Relaxed structures: MnFe2Co4Ni5

Biaxial strain was applied to MnFe2Co4Ni5 in the (001) plane. Positive strain is tensile. Indices refer to the conventional cell of the ordered crystal (Pmm2). On the tetragonal axes of the simpler crystal in which Co and Ni aren't told apart, (001) is of the type {001}. The atoms and the rest of the lattice relaxed, so that the only stress is the imposed one.

MnFe2Co4Ni5 (Pmm2), -0.8% biaxial strain in the (001) plane, spin-polarized, relaxed in PBE (VASP):
{"group": "Pmm2", "cell": {"a": 3.506, "b": 3.525, "c": 10.766}, "sites": [["Co", "1b", 0, 0.5, 0.167], ["Co", "1b", 0, 0.5, 0.8356], ["Co", "1c", 0.5, 0, 0.1665], ["Co", "1d", 0.5, 0.5, 0.6676], ["Fe", "1a", 0, 0, 0.0006], ["Fe", "1a", 0, 0, 0.331], ["Mn", "1a", 0, 0, 0.6664], ["Ni", "1b", 0, 0.5, 0.4978], ["Ni", "1c", 0.5, 0, 0.4978], ["Ni", "1c", 0.5, 0, 0.8366], ["Ni", "1d", 0.5, 0.5, 0.0003], ["Ni", "1d", 0.5, 0.5, 0.3328]]}

MnFe2Co4Ni5 (Pmm2), +0.8% biaxial strain in the (001) plane, spin-polarized, relaxed in PBE (VASP):
{"group": "Pmm2", "cell": {"a": 3.563, "b": 3.582, "c": 10.564}, "sites": [["Co", "1b", 0, 0.5, 0.1669], ["Co", "1b", 0, 0.5, 0.836], ["Co", "1c", 0.5, 0, 0.1664], ["Co", "1d", 0.5, 0.5, 0.6681], ["Fe", "1a", 0, 0, 0.0007], ["Fe", "1a", 0, 0, 0.3304], ["Mn", "1a", 0, 0, 0.6666], ["Ni", "1b", 0, 0.5, 0.4975], ["Ni", "1c", 0.5, 0, 0.4978], ["Ni", "1c", 0.5, 0, 0.8367], ["Ni", "1d", 0.5, 0.5, 0.0003], ["Ni", "1d", 0.5, 0.5, 0.3325]]}

MnFe2Co4Ni5 (Pmm2), +1.6% biaxial strain in the (001) plane, spin-polarized, relaxed in PBE (VASP):
{"group": "Pmm2", "cell": {"a": 3.591, "b": 3.61, "c": 10.459}, "sites": [["Co", "1b", 0, 0.5, 0.1669], ["Co", "1b", 0, 0.5, 0.8362], ["Co", "1c", 0.5, 0, 0.1664], ["Co", "1d", 0.5, 0.5, 0.6684], ["Fe", "1a", 0, 0, 0.0008], ["Fe", "1a", 0, 0, 0.33], ["Mn", "1a", 0, 0, 0.6667], ["Ni", "1b", 0, 0.5, 0.4974], ["Ni", "1c", 0.5, 0, 0.4978], ["Ni", "1c", 0.5, 0, 0.8368], ["Ni", "1d", 0.5, 0.5, 0.0004], ["Ni", "1d", 0.5, 0.5, 0.3323]]}

MnFe2Co4Ni5 (Pmm2), +1.6% biaxial strain in the (001) plane, other dimensions held, spin-polarized, relaxed in PBE (VASP):
{"group": "Pmm2", "cell": {"a": 3.591, "b": 3.61, "c": 10.666}, "sites": [["Co", "1b", 0, 0.5, 0.1669], ["Co", "1b", 0, 0.5, 0.8362], ["Co", "1c", 0.5, 0, 0.1664], ["Co", "1d", 0.5, 0.5, 0.6683], ["Fe", "1a", 0, 0, 0.0007], ["Fe", "1a", 0, 0, 0.3303], ["Mn", "1a", 0, 0, 0.6665], ["Ni", "1b", 0, 0.5, 0.4973], ["Ni", "1c", 0.5, 0, 0.4976], ["Ni", "1c", 0.5, 0, 0.8369], ["Ni", "1d", 0.5, 0.5, 0.0004], ["Ni", "1d", 0.5, 0.5, 0.3324]]}
